Crystal record: HfTi2NbN4 (P3m1)

HfTi2NbN4 was built from HfTi2MoN4 (P3m1; itself made from HfN by substitution) by replacing Mo by Nb.

Method
The geometry is from r2SCAN (our DFT code, 500 eV cutoff) under symmetry constraints. Values from PBEsol (our DFT code) follow a separate relaxation.

Computing times, on virtual CPUs of a shared AMD EPYC server
Method | k-points | One run
r2SCAN (our DFT code) | 14×14×3 | 54 s on 1 CPU
PBEsol (our DFT code) | 14×14×3 | 30 s on 1 CPU
revTPSS (VASP) | 14×14×3 | not given
mBEEF (VASP) | 14×14×3 | not given
HISS (our DFT code) | 11×11×3 | 79 s on 4 CPUs
HSE06 (our DFT code) | 11×11×3 | 73 s on 4 CPUs
One run is the wall time to compute the 8-atom cell from scratch, at fixed geometry with those k-points, plus any analysis of its bands, orbitals and charges, which differs between methods.

The resistivity is only the part that phonons cause in a perfect, ordered crystal, by the Boltzmann equation with harmonic phonons and no thermal expansion. In tests, half of 74 compounds measured 1.1 to 2 times r2SCAN's value, or 1.2 to 2.1 times PBEsol's, in part from their defects. A quarter measured more, carbides often several times as much, and a few about a third less than was computed. Spin-orbit coupling is left out, and can matter with Hf: in tests with Ta, W, Re, Ir and Pt, leaving it out put the resistivity 4 to 36% low. With a mean free path under about 3 nm a real metal's resistivity begins to saturate. That is left out, and may be why PBEsol puts titanium's and vanadium's about 25% high. Vanadium's is 60% high in r2SCAN, which makes its coupling too strong. The mean over directions is the inverse of the mean conductivity, and is near a polycrystal's value.

Structure
The crystal is trigonal (P3m1). Its primitive cell in extended XYZ format, in Å:
8
Lattice="2.9966 0 0 -1.4983 2.5952 0 0 0 10.629" pbc="T T T"
N 0 1.73 10.555
N 0 1.73 2.623
N 0 1.73 5.425
N 0 1.73 7.971
Ti 0 0 9.216
Ti 1.498 0.865 6.71
Nb 1.498 0.865 1.267
Hf 0 0 4.064

Stability
At 0 K, r2SCAN finds no imaginary vibration in a supercell of 400 atoms.

Properties
Method | Formation energy (eV/atom) | Volume per atom (Å³) | Resistivity from phonons at 300 K (mean over directions), in μΩ cm | Bulk modulus (GPa)
r2SCAN | −1.675 | 10.33 | 66.9 | n/a
PBEsol | −1.675 | 10.13 | 39.5 | 296

It has no band gap in r2SCAN. It has none in HISS or HSE06 either.